Relaxed structures: Pb3Te2Br2

Biaxial strain was applied to Pb3Te2Br2 in the (001) plane. Positive strain is tensile. Indices refer to the conventional cell of the ordered crystal (C2/m). The atoms and the rest of the lattice relaxed, so that the only stress is the imposed one.

Pb3Te2Br2 (C2/m), relaxed in r2SCAN (VASP):
{"group": "C2/m", "cell": {"a": 15.166, "b": 4.579, "c": 7.957, "beta": 103.93}, "sites": [["Br", "4i", 0.1366, 0, 0.3503], ["Pb", "2a", 0, 0, 0], ["Pb", "4i", 0.2458, 0, 0.7685], ["Te", "4i", 0.1201, 0.5, 0.868]]}

Pb3Te2Br2 (C2/m), -1.5% biaxial strain in the (001) plane, relaxed in r2SCAN (VASP):
{"group": "C2/m", "cell": {"a": 14.943, "b": 4.51, "c": 7.992, "beta": 103.82}, "sites": [["Br", "4i", 0.1328, 0, 0.3545], ["Pb", "2a", 0, 0, 0], ["Pb", "4i", 0.2478, 0, 0.767], ["Te", "4i", 0.1202, 0.5, 0.8664]]}

Pb3Te2Br2 (C2/m), -1.5% biaxial strain in the (001) plane, relaxed in PBEsol (GPAW):
{"group": "C2/m", "cell": {"a": 14.687, "b": 4.437, "c": 7.81, "beta": 103.54}, "sites": [["Br", "4i", 0.1309, 0, 0.3595], ["Pb", "2a", 0, 0, 0], ["Pb", "4i", 0.2498, 0.5, 0.2327], ["Te", "4i", 0.1187, 0.5, 0.8598]]}

Pb3Te2Br2 (C2/m), -0.75% biaxial strain in the (001) plane, relaxed in r2SCAN (VASP):
{"group": "C2/m", "cell": {"a": 15.056, "b": 4.545, "c": 7.977, "beta": 103.91}, "sites": [["Br", "4i", 0.1348, 0, 0.3523], ["Pb", "2a", 0, 0, 0], ["Pb", "4i", 0.2467, 0, 0.7678], ["Te", "4i", 0.1201, 0.5, 0.8673]]}

Pb3Te2Br2 (C2/m), -0.75% biaxial strain in the (001) plane, relaxed in PBEsol (GPAW):
{"group": "C2/m", "cell": {"a": 14.799, "b": 4.47, "c": 7.814, "beta": 103.8}, "sites": [["Br", "4i", 0.1338, 0, 0.3566], ["Pb", "2a", 0, 0, 0], ["Pb", "4i", 0.2483, 0, 0.768], ["Te", "4i", 0.1185, 0.5, 0.8615]]}

Pb3Te2Br2 (C2/m), +0.75% biaxial strain in the (001) plane, relaxed in r2SCAN (VASP):
{"group": "C2/m", "cell": {"a": 15.284, "b": 4.613, "c": 7.948, "beta": 104.18}, "sites": [["Br", "4i", 0.1391, 0, 0.348], ["Pb", "2a", 0, 0, 0], ["Pb", "4i", 0.2444, 0, 0.7693], ["Te", "4i", 0.1198, 0.5, 0.8688]]}

Pb3Te2Br2 (C2/m), +0.75% biaxial strain in the (001) plane, relaxed in PBEsol (GPAW):
{"group": "C2/m", "cell": {"a": 15.023, "b": 4.538, "c": 7.764, "beta": 103.71}, "sites": [["Br", "4i", 0.1374, 0, 0.3526], ["Pb", "2a", 0, 0, 0], ["Pb", "4i", 0.2463, 0, 0.7689], ["Te", "4i", 0.1187, 0.5, 0.8636]]}

Pb3Te2Br2 (C2/m), +1.5% biaxial strain in the (001) plane, relaxed in r2SCAN (VASP) (doubtful: two programs disagree under PBEsol):
{"group": "C2/m", "cell": {"a": 15.397, "b": 4.648, "c": 7.935, "beta": 104.37}, "sites": [["Br", "4i", 0.1413, 0, 0.3458], ["Pb", "2a", 0, 0, 0], ["Pb", "4i", 0.2433, 0, 0.77], ["Te", "4i", 0.1196, 0.5, 0.8695]]}

Pb3Te2Br2 (C2/m), +1.5% biaxial strain in the (001) plane, relaxed in PBEsol (GPAW) (doubtful: two programs disagree under PBEsol):
{"group": "C2/m", "cell": {"a": 15.135, "b": 4.572, "c": 7.737, "beta": 103.67}, "sites": [["Br", "4i", 0.1391, 0, 0.3506], ["Pb", "2a", 0, 0, 0], ["Pb", "4i", 0.2453, 0, 0.7693], ["Te", "4i", 0.1188, 0.5, 0.8645]]}

Pb3Te2Br2 (C2/m), +1.5% biaxial strain in the (001) plane, other dimensions held, relaxed in r2SCAN (VASP):
{"group": "C2/m", "cell": {"a": 15.398, "b": 4.648, "c": 7.969, "beta": 104.19}, "sites": [["Br", "4i", 0.141, 0, 0.3451], ["Pb", "2a", 0, 0, 0], ["Pb", "4i", 0.2435, 0, 0.7697], ["Te", "4i", 0.1203, 0.5, 0.8716]]}

Pb3Te2Br2 (C2/m), +1.5% biaxial strain in the (001) plane, other dimensions held, relaxed in PBEsol (GPAW):
{"group": "C2/m", "cell": {"a": 15.135, "b": 4.572, "c": 7.796, "beta": 103.95}, "sites": [["Br", "4i", 0.1401, 0, 0.3491], ["Pb", "2a", 0, 0, 0], ["Pb", "4i", 0.2445, 0, 0.7693], ["Te", "4i", 0.1189, 0.5, 0.8668]]}
